Trigonal FeRu2B3 from first principles

This crystal was modelled from RuB (P-6m2) by replacing 33.3% of the Ru by Fe in an ordered pattern.

Structure relaxed by r2SCAN in our DFT code. Relaxed separately: the hybrid HSE06 (our DFT code) and PBEsol (VASP).

Computing times, on virtual CPUs of a shared Intel Xeon server
Method | k-points | One run
r2SCAN (our DFT code) | 10×10×10 | 2.7 min on 1 CPU
r2SCAN (GPAW) | 10×10×10 | not given
PBEsol (VASP) | 10×10×10 | not given
r2SCAN (our DFT code, second run) | 10×10×10 | 1.8 min on 1 CPU
SCAN+rVV10 (VASP) | 10×10×10 | not given
HSE06 (our DFT code) | 8×8×8 | 3.8 min on 2 CPUs
HISS (our DFT code) | 8×8×8 | 3.9 min on 2 CPUs
RPA@r2SCAN (VASP) | n/a | not given
One run is the wall time to compute the 6-atom cell from scratch, at fixed geometry with those k-points, plus any analysis of its bands, orbitals and charges, which differs between methods. The RPA's time for a cell covers about twenty starts of its program, on the primitive cell and several k-meshes, which count as one run.

The properties listed below are for a state with no moment on Fe. HSE06 tends to make a metal's bands too wide and its moments too large, so a GGA is often nearer to measurement. The density of states is a broadened average over interpolated bands, and can be 20% or more from the value at the Fermi level itself.

The crystal is trigonal (R32). Its primitive cell in extended XYZ format, in Å:
6
Lattice="2.7955 0 2.7924 -1.3978 2.421 2.7924 -1.3978 -2.421 2.7924" pbc="T T T"
B -1.445 -0.834 4.189
B 0 1.669 4.189
B 1.445 -0.834 4.189
Fe 0 0 0
Ru 0 0 2.789
Ru 0 0 5.589

Property | r2SCAN | HSE06 | PBEsol
Formation energy (eV/atom) | −0.176 | −0.122 | −0.291
Volume per atom (Å³) | 9.45 | 9.26 | 9.33
Bulk modulus (GPa) | n/a | 333 | n/a
Density of states within 0.4 eV of E_F (states/eV per atom) | 0.34 | 0.24 | 0.38
Shear modulus (GPa) | n/a | 203 | n/a
Debye temperature from elasticity (K) | n/a | 761 | n/a

It has no band gap in r2SCAN, and the states at the Fermi level are mainly Ru d and Fe d. It has none in HSE06 or HISS either.

At 0 K, HSE06 finds no imaginary vibration at the zone centre, though the hybrid HISS in our DFT code finds it unstable, with imaginary vibration at the zone centre (down to 443i cm⁻¹). Its r2SCAN energy of mixing from RuB and FeB in the P-6m2 structure is +41 meV/atom. The RPA's numerical error is about 5 meV per atom in a crystal with a clear gap and 15 in one without, or at times three times that, so it doesn't resolve smaller differences. Its formation energies count from magnetic elements whose own energies can be 0.1 to 0.2 eV per atom off. In RPA@r2SCAN (VASP), at the r2SCAN geometry, this crystal's formation energy from the elements is −0.189 eV/atom, and its energy of mixing from RuB and FeB in the P-6m2 structure is 21.1 meV/atom.